Relaxed structures: SnGe2N4

In SnGe2N4, one Ge atom in 8 (site 2 of 2) was replaced by Al or Si. All runs used one cell of 28 atoms, in which the atoms and the lattice relaxed.

SnGe2N4 (P21/m), relaxed in r2SCAN (VASP):
{"group": "P2_1/m", "cell": {"a": 8.271, "b": 3.191, "c": 8.346, "beta": 119.1}, "sites": [["Ge", "2e", 0.1614, 0.75, 0.7537], ["Ge", "2e", 0.2276, 0.75, 0.4086], ["N", "2e", 0.0272, 0.25, 0.6938], ["N", "2e", 0.2939, 0.25, 0.3391], ["N", "2e", 0.3189, 0.75, 0.6574], ["N", "2e", 0.3202, 0.75, 0.002], ["Sn", "2e", 0.4049, 0.25, 0.1662]]}

Al substituting for Ge (site 2 of 2) in SnGe2N4 (P21/m), 1 in 8, spin-polarized, relaxed in r2SCAN (VASP):
28
Lattice="0 -6.3714 0 8.296 0 0.0635 -4.0926 3.1857 7.2744" pbc="T T T"
N 2.676 -3.982 0.045
N 2.668 -0.796 0.057
Sn 2.681 -5.585 1.236
Sn 2.681 -2.379 1.236
Ge 5.958 -5.573 1.833
Ge 5.958 -2.391 1.833
N 6.83 -3.982 2.263
N 6.822 -0.796 2.271
N 1.046 -2.389 2.492
N 4.257 -2.399 2.541
N 1.046 0.796 2.492
N 4.257 0.806 2.541
Ge 0.214 -3.982 2.98
Ge 0.21 -0.796 2.974
Ge 4.015 -2.382 4.377
Ge 4.015 0.789 4.377
N -0.054 -3.982 4.799
N 3.16 -3.982 4.839
N -0.069 -0.796 4.806
N 3.112 -0.796 4.81
N -2.615 -2.379 5.056
N -2.615 0.786 5.056
Ge -1.81 -0.796 5.51
Al -1.787 2.389 5.533
Sn 1.518 -0.796 6.1
Sn 1.53 2.389 6.088
N 1.571 -2.392 7.293
N 1.571 0.799 7.293

Al substituting for Ge (site 2 of 2) in SnGe2N4 (P21/m), 1 in 8, spin-polarized, relaxed in PBEsol (VASP):
28
Lattice="0 -6.3709 0 8.2839 0 0.0671 -4.0834 3.1854 7.2687" pbc="T T T"
N 2.717 -3.982 0.024
N 2.69 -0.796 0.04
Sn 2.69 -5.584 1.221
Sn 2.69 -2.38 1.221
Ge 5.957 -5.572 1.852
Ge 5.957 -2.392 1.852
N 6.825 -3.982 2.291
N 6.817 -0.796 2.294
N 1.056 -2.39 2.473
N 4.248 -2.4 2.546
N 1.056 0.797 2.473
N 4.248 0.807 2.546
Ge 0.234 -3.982 2.989
Ge 0.23 -0.796 2.972
Ge 3.986 -2.381 4.381
Ge 3.986 0.788 4.381
N -0.047 -3.982 4.793
N 3.137 -3.982 4.842
N -0.067 -0.796 4.794
N 3.079 -0.796 4.807
N -2.626 -2.375 5.049
N -2.626 0.782 5.049
Ge -1.803 -0.796 5.486
Al -1.777 2.389 5.502
Sn 1.486 -0.796 6.114
Sn 1.503 2.389 6.097
N 1.581 -2.392 7.306
N 1.581 0.8 7.306

Si substituting for Ge (site 2 of 2) in SnGe2N4 (P21/m), 1 in 8, relaxed in r2SCAN (VASP):
28
Lattice="0 -6.3457 0 8.2408 0 0.037 -4.0884 3.1729 7.2361" pbc="T T T"
N 2.549 -3.966 0.024
Sn 2.661 -5.563 1.198
Sn 2.661 -2.369 1.198
Ge 5.901 -5.555 1.809
Ge 5.901 -2.378 1.809
N 6.787 -3.966 2.186
N 6.773 -0.793 2.248
N 1.058 -2.381 2.487
N 4.21 -2.375 2.513
N 1.058 0.794 2.487
N 4.21 0.789 2.513
Ge 0.197 -3.966 2.972
Ge 0.217 -0.793 2.967
Ge 3.982 -2.397 4.332
Ge 3.982 0.811 4.332
N -0.143 -3.966 4.781
N 3.106 -3.966 4.828
N -0.037 -0.793 4.774
N 3.198 -0.793 4.877
N -2.549 -2.456 5.012
N -2.549 0.87 5.012
Ge -1.738 -0.793 5.447
Si -1.732 2.38 5.472
Sn 1.448 2.38 6.033
Sn 1.53 -0.793 6.057
N 1.443 -2.387 7.249
N 1.443 0.8 7.249
N -1.52 2.38 7.194

Si substituting for Ge (site 2 of 2) in SnGe2N4 (P21/m), 1 in 8, relaxed in PBEsol (VASP):
28
Lattice="0 -6.3398 0 8.2329 0 0.0456 -4.0769 3.1699 7.2278" pbc="T T T"
N 5.471 -5.554 0.041
N 5.471 -2.371 0.041
Sn 2.69 -5.557 1.182
Sn 2.69 -2.368 1.182
Ge 5.907 -5.549 1.831
Ge 5.907 -2.376 1.831
N 6.808 -3.962 2.179
N 6.792 -0.792 2.247
N 1.093 -2.378 2.488
N 4.211 -2.373 2.527
N 1.093 0.793 2.488
N 4.211 0.788 2.527
Ge 0.23 -3.962 2.961
Ge 0.248 -0.792 2.96
Ge 3.963 -2.394 4.342
Ge 3.963 0.809 4.342
N -0.133 -3.962 4.767
N -0.03 -0.792 4.766
N 3.097 -3.962 4.852
N 3.188 -0.792 4.9
N -2.546 -2.451 4.985
N -2.546 0.866 4.985
Ge -1.737 -0.792 5.424
Si -1.73 2.377 5.448
Sn 1.432 2.377 6.046
Sn 1.514 -0.792 6.07
N -1.551 -0.792 7.239
N -1.52 2.377 7.175
